Relaxed structures: CdP2

In CdP2, every P atom was replaced by N or Sb. Each began in the structure of CdP2, and the atoms and the lattice relaxed within its symmetry.

CdP2 (Pna21), relaxed in PBEsol (Quantum ESPRESSO):
{"group": "Pna2_1", "cell": {"a": 9.867, "b": 5.389, "c": 5.157}, "sites": [["Cd", "4a", 0.1525, 0.1008, 0.7526], ["P", "4a", 0.0064, 0.7288, 0.9026], ["P", "4a", 0.1211, 0.4394, 0.0975]]}

CdP2 (Pna21), relaxed in AM05 (VASP):
{"group": "Pna2_1", "cell": {"a": 9.874, "b": 5.404, "c": 5.176}, "sites": [["Cd", "4a", 0.1518, 0.1002, 0.7525], ["P", "4a", 0.0063, 0.7271, 0.9026], ["P", "4a", 0.1208, 0.4394, 0.0975]]}

CdP2 (Pna21), relaxed in vdW-DF-C09 (SIESTA):
{"group": "Pna2_1", "cell": {"a": 9.888, "b": 5.38, "c": 5.155}, "sites": [["Cd", "4a", 0.1538, 0.1044, 0.753], ["P", "4a", 0.0066, 0.734, 0.9023], ["P", "4a", 0.1224, 0.4401, 0.0974]]}

CdN2 (Pna21), unstable to distortion according to a learned potential, relaxed in vdW-DF-C09 (SIESTA):
{"group": "Pna2_1", "cell": {"a": 8.381, "b": 4.478, "c": 3.826}, "sites": [["Cd", "4a", 0.1602, 0.0777, 0.7491], ["N", "4a", 0.0117, 0.678, 0.8934], ["N", "4a", 0.0925, 0.4629, 0.1102]]}

CdSb2 (Pna21), relaxed in PBEsol (Quantum ESPRESSO):
{"group": "Pna2_1", "cell": {"a": 11.114, "b": 6.162, "c": 6.129}, "sites": [["Cd", "4a", 0.1485, 0.1056, 0.7539], ["Sb", "4a", 0.0037, 0.7605, 0.9152], ["Sb", "4a", 0.1423, 0.4214, 0.0836]]}

CdSb2 (Pna21), relaxed in AM05 (VASP):
{"group": "Pna2_1", "cell": {"a": 11.168, "b": 6.191, "c": 6.16}, "sites": [["Cd", "4a", 0.1478, 0.1045, 0.7537], ["Sb", "4a", 0.0035, 0.7593, 0.9154], ["Sb", "4a", 0.1421, 0.4213, 0.0836]]}

CdSb2 (Pna21), relaxed in vdW-DF-C09 (SIESTA):
{"group": "Pna2_1", "cell": {"a": 11.102, "b": 6.157, "c": 6.154}, "sites": [["Cd", "4a", 0.1494, 0.1095, 0.7525], ["Sb", "4a", 0.0049, 0.7639, 0.9159], ["Sb", "4a", 0.1436, 0.4196, 0.0843]]}
